Crystal record: MgSiNSb (P3m1)

The starting structure is that of GaN (P6_3mc), with half of the N replaced by Sb and Ga replaced by equal parts of Mg and Si in one ordered arrangement.

How was it computed?
Structure relaxed by PBEsol in the program Quantum ESPRESSO. Also run on that structure: G0W0@PBE (VASP) and TASK (GPAW). Relaxed separately: the machine-learned potential SevenNet-0+D3(BJ).

Computing times, on virtual CPUs of a shared server
Method | k-points | One run
PBEsol (Quantum ESPRESSO) | 8×8×4 | 63 s on 1 CPU
TASK (GPAW) | 8×8×4 | not given
HSE06 (VASP) | 5×5×3 | not given
G0W0@PBE (VASP) | 4×4×2 | not given
SevenNet-0+D3(BJ) | n/a | under 1 s on 1 CPU
One run is the wall time to compute the 4-atom cell from scratch, at fixed geometry with those k-points, plus any analysis of its bands, orbitals and charges, which differs between methods.

The G0W0@PBE gap is rough, as its k-mesh is coarse.

Where are the atoms?
The crystal is trigonal (P3m1). Its primitive cell in extended XYZ format, in Å:
4
Lattice="0 3.2501 1.8765 0 -3.2501 1.8765 6.4121 0 0" pbc="T T T"
N 5.493 0 0
Mg 5.896 1.083 1.876
Si 3.784 0 0
Sb 2.461 1.083 1.876

Mg has 3 N at 2.20 Å; Si has 1 N at 1.71 and 3 Sb at 2.54 Å.

What is known of its stability?
At 0 K, PBEsol finds no imaginary vibration at the zone centre.

What does the calculation predict?
Property | Method and value
Band gap (eV) | PBEsol gives 0.09, G0W0@PBE gives 0.80, TASK gives 1.23
Formation energy (eV/atom) | PBEsol gives −0.370, SevenNet-0+D3(BJ) gives −0.394
Volume per atom (Å³) | PBEsol gives 19.55, SevenNet-0+D3(BJ) gives 18.65
Bulk modulus (GPa) | PBEsol gives 62, SevenNet-0+D3(BJ) gives 69
Harmonic-mean electron mass (m_e) | TASK gives 0.438
Harmonic-mean hole mass (m_e) | TASK gives 0.23
Shear modulus (GPa) | PBEsol gives 28, SevenNet-0+D3(BJ) gives 17

The PBEsol gap is so narrow that the bands may be crossed or inverted. G0W0@LDA in the program ABINIT has no result, as it failed a test of convergence.